Tetragonal BePt2Ni from first principles

BePt2Ni was built from FePt2Ni (P4/mmm) by replacing Fe by Be.

The geometry is from PBEsol (VASP, 450 eV cutoff) under symmetry constraints. Values from the machine-learned potential SevenNet-0 follow a separate relaxation.

Computing times, on virtual CPUs of a shared server
Method | k-points | One run
PBEsol (VASP) | 9×9×10 | 35 s on 1 CPU
r2SCAN (VASP) | 9×9×10 | 4.6 min on 1 CPU
SevenNet-0 | n/a | under 1 s on 1 CPU
One run is the wall time to compute the 4-atom cell from scratch, at fixed geometry with those k-points, plus any analysis of its bands, orbitals and charges, which differs between methods.

A machine-learned potential finds that this structure, once disturbed, distorts and gains at least 14 meV per atom. The density of states is a broadened average over interpolated bands, and can be 20% or more from the value at the Fermi level itself. The properties listed below are for a state with no moment on Ni. The Fermi velocity is from interpolated bands, which at times puts it 10 to 20% too low.

The crystal is tetragonal (P4/mmm). Its primitive cell in POSCAR format:
BePt2Ni
1.0
3.8819 0 0
0 3.8819 0
0 0 3.2306
Be Ni Pt
1 1 2
Direct
0 0 0
0.5 0.5 0
0.5 0 0.5
0 0.5 0.5

Property | PBEsol | SevenNet-0
Formation energy (eV/atom) | −0.358 | −0.416
Volume per atom (Å³) | 12.17 | 12.78
Bulk modulus (GPa) | 243 | 247
Density of states at E_F (states/eV per atom) | 0.88 | n/a
Shear modulus (GPa) | 86 | 50
Debye temperature from elasticity (K) | 340 | 266
Highest phonon at Γ (cm⁻¹) | 297 | 312
Mean Fermi velocity (10⁵ m/s) | 3.6 | n/a

It has no band gap in PBEsol, and the states at the Fermi level are mainly Pt d and Ni d.

At 0 K, PBEsol finds no imaginary vibration at the zone centre, though SevenNet-0 finds a vibration that is very soft or unstable.